Relaxed structures: Sc2InGa2N5

In Sc2InGa2N5, every Sc atom was replaced by Y or Lu. Each began in the structure of Sc2InGa2N5, and the atoms and the lattice relaxed within its symmetry.

Sc2InGa2N5 (I4mm), unstable to distortion according to a learned potential, relaxed in r2SCAN (VASP):
{"group": "I4mm", "cell": {"a": 3.174, "c": 21.838}, "sites": [["Ga", "2a", 0, 0, 0.002], ["Ga", "2a", 0, 0, 0.5952], ["In", "2a", 0, 0, 0.1957], ["N", "2a", 0, 0, 0.0928], ["N", "2a", 0, 0, 0.3033], ["N", "2a", 0, 0, 0.504], ["N", "2a", 0, 0, 0.693], ["N", "2a", 0, 0, 0.9046], ["Sc", "2a", 0, 0, 0.407], ["Sc", "2a", 0, 0, 0.8024]]}

Sc2InGa2N5 (I4mm), unstable to distortion according to a learned potential, relaxed in PBEsol (VASP):
{"group": "I4mm", "cell": {"a": 3.16, "c": 21.761}, "sites": [["Ga", "2a", 0, 0, 0.0016], ["Ga", "2a", 0, 0, 0.5953], ["In", "2a", 0, 0, 0.1963], ["N", "2a", 0, 0, 0.0928], ["N", "2a", 0, 0, 0.3038], ["N", "2a", 0, 0, 0.5037], ["N", "2a", 0, 0, 0.6933], ["N", "2a", 0, 0, 0.9039], ["Sc", "2a", 0, 0, 0.4066], ["Sc", "2a", 0, 0, 0.8027]]}

Y2InGa2N5 (I4mm), unstable to distortion according to a learned potential, relaxed in PBEsol (VASP):
{"group": "I4mm", "cell": {"a": 3.345, "c": 21.975}, "sites": [["Ga", "2a", 0, 0, 0.0058], ["Ga", "2a", 0, 0, 0.5969], ["In", "2a", 0, 0, 0.1919], ["N", "2a", 0, 0, 0.0937], ["N", "2a", 0, 0, 0.2989], ["N", "2a", 0, 0, 0.51], ["N", "2a", 0, 0, 0.6881], ["N", "2a", 0, 0, 0.9077], ["Y", "2a", 0, 0, 0.4106], ["Y", "2a", 0, 0, 0.7964]]}

Lu2InGa2N5 (I4mm), unstable to distortion according to a learned potential, relaxed in PBEsol (VASP):
{"group": "I4mm", "cell": {"a": 3.273, "c": 21.929}, "sites": [["Ga", "2a", 0, 0, 0.0046], ["Ga", "2a", 0, 0, 0.5964], ["In", "2a", 0, 0, 0.1933], ["Lu", "2a", 0, 0, 0.409], ["Lu", "2a", 0, 0, 0.7985], ["N", "2a", 0, 0, 0.0935], ["N", "2a", 0, 0, 0.3005], ["N", "2a", 0, 0, 0.508], ["N", "2a", 0, 0, 0.6899], ["N", "2a", 0, 0, 0.9062]]}

Y2InGa2N5 (I4mm), held on the lattice of Sc2InGa2N5, relaxed in r2SCAN (VASP):
{"group": "I4mm", "cell": {"a": 3.174, "c": 21.839}, "sites": [["Ga", "2a", 0, 0, 0.0059], ["Ga", "2a", 0, 0, 0.5968], ["In", "2a", 0, 0, 0.1927], ["N", "2a", 0, 0, 0.0942], ["N", "2a", 0, 0, 0.2994], ["N", "2a", 0, 0, 0.5094], ["N", "2a", 0, 0, 0.6887], ["N", "2a", 0, 0, 0.9066], ["Y", "2a", 0, 0, 0.4096], ["Y", "2a", 0, 0, 0.7967]]}

Y2InGa2N5 (I4mm), held on the lattice of Sc2InGa2N5, relaxed in PBEsol (VASP):
{"group": "I4mm", "cell": {"a": 3.16, "c": 21.761}, "sites": [["Ga", "2a", 0, 0, 0.0054], ["Ga", "2a", 0, 0, 0.597], ["In", "2a", 0, 0, 0.1933], ["N", "2a", 0, 0, 0.0942], ["N", "2a", 0, 0, 0.3002], ["N", "2a", 0, 0, 0.5093], ["N", "2a", 0, 0, 0.689], ["N", "2a", 0, 0, 0.9056], ["Y", "2a", 0, 0, 0.4094], ["Y", "2a", 0, 0, 0.7968]]}
